Computed properties of Mg3HgS2Se2 (R3m)

This crystal was derived from Cd3HgS2Se2 (R3m; itself made from CdS by substitution) by replacing Cd by Mg.

The geometry is from r2SCAN (500 eV cutoff) under symmetry constraints. Single-point runs followed with the hybrid HSE06. Values from PBEsol and the machine-learned potential SevenNet-0 follow a separate relaxation.

Computing times, on virtual CPUs of a shared AMD EPYC server
Method | k-points | One run
r2SCAN | 11×11×11 | 4.7 min on 1 CPU
PBEsol | 11×11×11 | 2.6 min on 1 CPU
r2SCAN (second run) | 11×11×11 | 2.8 min on 2 CPUs
HSE06 | 6×6×6 | 51 s on 6 CPUs
SevenNet-0 | n/a | under 1 s on 1 CPU
One run is the wall time to compute the 8-atom cell from scratch, at fixed geometry with those k-points, plus any analysis of its bands, orbitals and charges, which differs between methods.

Spin-orbit coupling is left out of the properties listed below, though the crystal holds Hg. The formation energy's elemental references include the S8 molecule.

data_Mg3HgS2Se2
_symmetry_space_group_name_H-M 'R3m'
_symmetry_Int_Tables_number 160
_cell_length_a 4.156
_cell_length_b 4.156
_cell_length_c 40.555
_cell_angle_alpha 90
_cell_angle_beta 90
_cell_angle_gamma 120
loop_
_atom_site_label
_atom_site_fract_x
_atom_site_fract_y
_atom_site_fract_z
S1 0 0 0.5619
S2 0 0 0.314
Se1 0 0 0.0611
Se2 0 0 0.8132
Mg1 0 0 0.9976
Mg2 0 0 0.7497
Mg3 0 0 0.5016
Hg1 0 0 0.2508

Hg has 4 S at 2.56 Å.

At 0 K, r2SCAN finds no imaginary vibration at the zone centre.

Property | Method and value
Band gap (eV) | r2SCAN gives 1.56, HSE06 gives 2.12, PBEsol gives 1.11
Formation energy (eV/atom) | r2SCAN gives −1.199, PBEsol gives −1.006, SevenNet-0 gives −1.002
Volume per atom (Å³) | r2SCAN gives 25.27, PBEsol gives 25.00, SevenNet-0 gives 26.02
Bulk modulus (GPa) | SevenNet-0 gives 48
Highest TO phonon at Γ (cm⁻¹) | r2SCAN gives 372, PBEsol gives 365, SevenNet-0 gives 338

In r2SCAN the gap is direct; the valence edge is mainly S p.